Relaxed structures: ZrH

Biaxial strain was applied to ZrH in the (001) plane. Positive strain is tensile. The atoms and the rest of the lattice relaxed, so that the only stress is the imposed one.

ZrH (P42/mmc), relaxed in LDA (Quantum ESPRESSO):
{"group": "P4_2/mmc", "cell": {"a": 3.164, "c": 4.969}, "sites": [["H", "2f", 0.5, 0.5, 0.25], ["Zr", "2d", 0, 0.5, 0.5]]}

ZrH (P42/mmc), relaxed in rSCAN (VASP):
{"group": "P4_2/mmc", "cell": {"a": 3.247, "c": 4.96}, "sites": [["H", "2f", 0.5, 0.5, 0.25], ["Zr", "2d", 0, 0.5, 0.5]]}

ZrH (P42/mmc), -0.8% biaxial strain in the (001) plane, relaxed in r2SCAN (VASP):
{"group": "P4_2/mmc", "cell": {"a": 3.227, "c": 4.996}, "sites": [["H", "2f", 0.5, 0.5, 0.25], ["Zr", "2d", 0, 0.5, 0.5]]}

ZrH (P42/mmc), -0.8% biaxial strain in the (001) plane, relaxed in PBEsol (VASP):
{"group": "P4_2/mmc", "cell": {"a": 3.171, "c": 5.02}, "sites": [["H", "2f", 0.5, 0.5, 0.25], ["Zr", "2d", 0, 0.5, 0.5]]}

ZrH (P42/mmc), -0.8% biaxial strain in the (001) plane, relaxed in LDA (Quantum ESPRESSO):
{"group": "P4_2/mmc", "cell": {"a": 3.138, "c": 5.013}, "sites": [["H", "2f", 0.5, 0.5, 0.25], ["Zr", "2d", 0, 0.5, 0.5]]}

ZrH (P42/mmc), -0.8% biaxial strain in the (001) plane, relaxed in rSCAN (VASP):
{"group": "P4_2/mmc", "cell": {"a": 3.221, "c": 4.996}, "sites": [["H", "2f", 0.5, 0.5, 0.25], ["Zr", "2d", 0, 0.5, 0.5]]}

ZrH (P42/mmc), +0.8% biaxial strain in the (001) plane, relaxed in r2SCAN (VASP):
{"group": "P4_2/mmc", "cell": {"a": 3.279, "c": 4.925}, "sites": [["H", "2f", 0.5, 0.5, 0.25], ["Zr", "2d", 0, 0.5, 0.5]]}

ZrH (P42/mmc), +0.8% biaxial strain in the (001) plane, relaxed in PBEsol (VASP):
{"group": "P4_2/mmc", "cell": {"a": 3.222, "c": 4.934}, "sites": [["H", "2f", 0.5, 0.5, 0.25], ["Zr", "2d", 0, 0.5, 0.5]]}

ZrH (P42/mmc), +0.8% biaxial strain in the (001) plane, relaxed in LDA (Quantum ESPRESSO):
{"group": "P4_2/mmc", "cell": {"a": 3.189, "c": 4.925}, "sites": [["H", "2f", 0.5, 0.5, 0.25], ["Zr", "2d", 0, 0.5, 0.5]]}

ZrH (P42/mmc), +0.8% biaxial strain in the (001) plane, relaxed in rSCAN (VASP):
{"group": "P4_2/mmc", "cell": {"a": 3.273, "c": 4.924}, "sites": [["H", "2f", 0.5, 0.5, 0.25], ["Zr", "2d", 0, 0.5, 0.5]]}

ZrH (P42/mmc), +1.6% biaxial strain in the (001) plane, relaxed in r2SCAN (VASP):
{"group": "P4_2/mmc", "cell": {"a": 3.305, "c": 4.888}, "sites": [["H", "2f", 0.5, 0.5, 0.25], ["Zr", "2d", 0, 0.5, 0.5]]}

ZrH (P42/mmc), +1.6% biaxial strain in the (001) plane, relaxed in PBEsol (VASP):
{"group": "P4_2/mmc", "cell": {"a": 3.248, "c": 4.892}, "sites": [["H", "2f", 0.5, 0.5, 0.25], ["Zr", "2d", 0, 0.5, 0.5]]}

ZrH (P42/mmc), +1.6% biaxial strain in the (001) plane, relaxed in LDA (Quantum ESPRESSO):
{"group": "P4_2/mmc", "cell": {"a": 3.214, "c": 4.881}, "sites": [["H", "2f", 0.5, 0.5, 0.25], ["Zr", "2d", 0, 0.5, 0.5]]}

ZrH (P42/mmc), +1.6% biaxial strain in the (001) plane, relaxed in rSCAN (VASP):
{"group": "P4_2/mmc", "cell": {"a": 3.299, "c": 4.888}, "sites": [["H", "2f", 0.5, 0.5, 0.25], ["Zr", "2d", 0, 0.5, 0.5]]}

ZrH (P42/mmc), +1.6% biaxial strain in the (001) plane, other dimensions held, relaxed in r2SCAN (VASP):
{"group": "P4_2/mmc", "cell": {"a": 3.305, "c": 4.96}, "sites": [["H", "2f", 0.5, 0.5, 0.25], ["Zr", "2d", 0, 0.5, 0.5]]}

ZrH (P42/mmc), +1.6% biaxial strain in the (001) plane, other dimensions held, relaxed in PBEsol (VASP):
{"group": "P4_2/mmc", "cell": {"a": 3.248, "c": 4.977}, "sites": [["H", "2f", 0.5, 0.5, 0.25], ["Zr", "2d", 0, 0.5, 0.5]]}

ZrH (P42/mmc), +1.6% biaxial strain in the (001) plane, other dimensions held, relaxed in LDA (Quantum ESPRESSO):
{"group": "P4_2/mmc", "cell": {"a": 3.214, "c": 4.969}, "sites": [["H", "2f", 0.5, 0.5, 0.25], ["Zr", "2d", 0, 0.5, 0.5]]}

ZrH (P42/mmc), +1.6% biaxial strain in the (001) plane, other dimensions held, relaxed in rSCAN (VASP):
{"group": "P4_2/mmc", "cell": {"a": 3.299, "c": 4.959}, "sites": [["H", "2f", 0.5, 0.5, 0.25], ["Zr", "2d", 0, 0.5, 0.5]]}
